Relaxed structures: PtCu

In PtCu, every Cu atom was replaced by Al, Rh or Ag. Each began in the structure of PtCu, and the atoms and the lattice relaxed within its symmetry.

PtCu (I41/amd), relaxed in PBEsol:
{"group": "I4_1/amd", "origin": 2, "cell": {"a": 3.756, "c": 7.586}, "sites": [["Cu", "4a", 0, 0.25, 0.875], ["Pt", "4b", 0, 0.25, 0.375]]}

PtAl (I41/amd), unstable to distortion according to a learned potential, relaxed in PBEsol:
{"group": "I4_1/amd", "origin": 2, "cell": {"a": 3.687, "c": 8.461}, "sites": [["Al", "4a", 0, 0.25, 0.875], ["Pt", "4b", 0, 0.25, 0.375]]}

PtAl (I41/amd), unstable to distortion according to a learned potential, relaxed in r2SCAN:
{"group": "I4_1/amd", "origin": 2, "cell": {"a": 3.694, "c": 8.49}, "sites": [["Al", "4a", 0, 0.25, 0.875], ["Pt", "4b", 0, 0.25, 0.375]]}

PtRh (I41/amd), relaxed in PBEsol:
{"group": "I4_1/amd", "origin": 2, "cell": {"a": 3.846, "c": 7.709}, "sites": [["Pt", "4b", 0, 0.25, 0.375], ["Rh", "4a", 0, 0.25, 0.875]]}

PtAg (I41/amd), relaxed in PBEsol:
{"group": "I4_1/amd", "origin": 2, "cell": {"a": 4.042, "c": 7.695}, "sites": [["Ag", "4a", 0, 0.25, 0.875], ["Pt", "4b", 0, 0.25, 0.375]]}

PtAg (I41/amd), relaxed in r2SCAN:
{"group": "I4_1/amd", "origin": 2, "cell": {"a": 4.09, "c": 7.725}, "sites": [["Ag", "4a", 0, 0.25, 0.875], ["Pt", "4b", 0, 0.25, 0.375]]}

PtAl (I41/amd), held on the lattice of PtCu, relaxed in PBEsol:
{"group": "I4_1/amd", "origin": 2, "cell": {"a": 3.756, "c": 7.586}, "sites": [["Al", "4a", 0, 0.25, 0.875], ["Pt", "4b", 0, 0.25, 0.375]]}

PtAl (I41/amd), held on the lattice of PtCu, relaxed in r2SCAN:
{"group": "I4_1/amd", "origin": 2, "cell": {"a": 3.773, "c": 7.642}, "sites": [["Al", "4a", 0, 0.25, 0.875], ["Pt", "4b", 0, 0.25, 0.375]]}
